Crystal record: AlIn3S8 (Cm)

AlIn3S8 was derived from InSe2 (C2/m) by replacing 25% of the In by Al in an ordered pattern, then replacing Se by S.

How was it computed?
We optimised the atoms and lattice with plane-wave r2SCAN+D3(BJ) in our DFT code, keeping the symmetry. We then ran the hybrid HSE06+D3(BJ) (our DFT code) on the result. For comparison we relaxed it with rVV10 (our DFT code).

Computing times, on virtual CPUs of a shared Intel Xeon server
Method | k-points | One run
r2SCAN+D3(BJ) (our DFT code) | 9×5×9 | 3.6 min on 4 CPUs
r2SCAN+D3(BJ) (VASP) | 9×5×9 | not given
rVV10 (our DFT code) | 9×5×9 | 2.1 min on 4 CPUs
HSE06+D3(BJ) (our DFT code) | 5×3×5 | 3.1 min on 2 CPUs
DD-PBE0+SOC (our DFT code) | 5×3×5 | 12 min on 8 CPUs
One run is the wall time to compute the 12-atom cell from scratch, at fixed geometry with those k-points, plus any analysis of its bands, orbitals and charges, which differs between methods. One run of DD-PBE0+SOC (our DFT code) leaves out the run for its permittivity.

The formation energy's elemental references include the S8 molecule.

What does the calculation predict?
Band gap (eV): r2SCAN+D3(BJ) gives 1.35, HSE06+D3(BJ) gives 1.88, rVV10 gives 0.68
Formation energy (eV/atom): r2SCAN+D3(BJ) gives −0.728, rVV10 gives −0.610
Volume per atom (Å³): r2SCAN+D3(BJ) gives 21.75, rVV10 gives 22.51
Harmonic-mean electron mass (m_e): r2SCAN+D3(BJ) gives 0.266, rVV10 gives 0.209

In r2SCAN+D3(BJ) the gap is indirect; the valence edge is mainly S p; the conduction edge is mainly S p, In s and S s.

Where are the atoms?
{"space_group": "Cm (No. 8)", "abc_angstrom": [21.264, 3.671, 6.798], "angles": [90, 100.34, 90], "sites": [["S", "2a", 0.4306, 0, 0.1189], ["S", "2a", 0.9307, 0, 0.6182], ["S", "2a", 0.073, 0, 0.3606], ["S", "2a", 0.5776, 0, 0.9088], ["S", "2a", 0.2028, 0, 0.7905], ["S", "2a", 0.7008, 0, 0.2724], ["S", "2a", 0.2928, 0, 0.7152], ["S", "2a", 0.7927, 0, 0.2115], ["Al", "2a", 0.13, 0, 0.0985], ["In", "2a", 0.6253, 0, 0.5919], ["In", "2a", 0.3718, 0, 0.4062], ["In", "2a", 0.8721, 0, 0.9073]]}